Orthorhombic Li2H6SO3 from first principles

Li2H6SO3 was derived from LiH3O2 (C2/m) by replacing 25% of the O by S in an ordered pattern.

We optimised the atoms and lattice with plane-wave HSE06+D3 in VASP, keeping the symmetry. We then ran RPA@r2SCAN (VASP) on the result. For comparison we relaxed it with r2SCAN+D3(BJ) (VASP).

Computing times, on virtual CPUs of a shared Intel Xeon server
Method | k-points | One run
HSE06+D3 (VASP) | 3×3×5 | 6.4 min on 1 CPU
r2SCAN+D3(BJ) (VASP) | 5×5×8 | 2.1 min on 1 CPU
HSEsol (VASP) | 3×3×5 | 61 s on 4 CPUs
RPA@r2SCAN (VASP) | n/a | 35 min on 8 CPUs
HSE06+BSE (VASP) | 4×4×8 | 5 min on 16 CPUs
One run is the wall time to compute the 12-atom cell from scratch, at fixed geometry with those k-points, plus any analysis of its bands, orbitals and charges, which differs between methods. Semilocal runs correct the energies, forces and stresses of HSE06+D3 (VASP) for a coarse k-mesh, and a single run's time leaves them out. The time of a method with +BSE in its name includes its semilocal bands and screening, but not the run whose gap it borrows. The RPA's time for a cell covers about twenty starts of its program, on the primitive cell and several k-meshes, which count as one run.

An atom moved by 1.0 Å as the cell relaxed, so its bonds may not be those that it was built with. The cell's proportions changed by 67% as it relaxed. A machine-learned potential finds that this structure, once disturbed, distorts and gains at least 23 meV per atom. The formation energy's elemental references include the S8 molecule. The RPA's numerical error is about 5 meV per atom in a crystal with a clear gap and 15 in one without, or at times three times that, so it doesn't resolve smaller differences. HSE06+D3 (VASP): In tests on layered crystals, this functional mostly had a layer's own lattice within 1%, but put the layers 2 to 3% too far apart. The HSE06+D3 k-mesh is coarse, which can put its gap about 0.05 eV off.

The crystal is orthorhombic, Amm2 (No. 38), with a = 3.994 Å, b = 6.513 Å, c = 8.238 Å. Its sites are H 8f (0.193, 0.309, 0.070), 4e (1/2, 0.122, 0.327); Li 2a (0, 0, 0.867), 2a (0, 0, 0.178); S 2b (1/2, 0, 0.708); O 2b (1/2, 0, 0.259), 4d (0, 0.228, 0.027).

Property | Method and value
Band gap (eV) | HSE06+D3 gives 4.33, r2SCAN+D3(BJ) gives 3.85
Formation energy (eV/atom) | r2SCAN+D3(BJ) gives −1.181, RPA@r2SCAN gives −1.122
Volume per atom (Å³) | HSE06+D3 gives 8.93, r2SCAN+D3(BJ) gives 8.75
Harmonic-mean electron mass (m_e) | HSE06+D3 gives 0.443, r2SCAN+D3(BJ) gives 0.451

In HSE06+D3 the gap is direct; the valence edge is mainly S p. The machine-learned potential MACE-MPA-0+D3(BJ) has no result, as it relaxes the crystal to another structure. Excitons were added by the Bethe-Salpeter equation (HSE06+BSE, in VASP), on PBEsol bands moved rigidly to the gap of HSE06+D3. The equation's k-mesh and limited bands can put its refractive index 5% off, or 10% near the absorption edge. HSE06's gap is often 1 to 3 eV too narrow in a wide-gap crystal, and about 1 eV in a thin film, which puts the excitons too low by as much, and an index up to 15% too high. In HSE06+BSE, the mean refractive index at 589 nm is 1.93.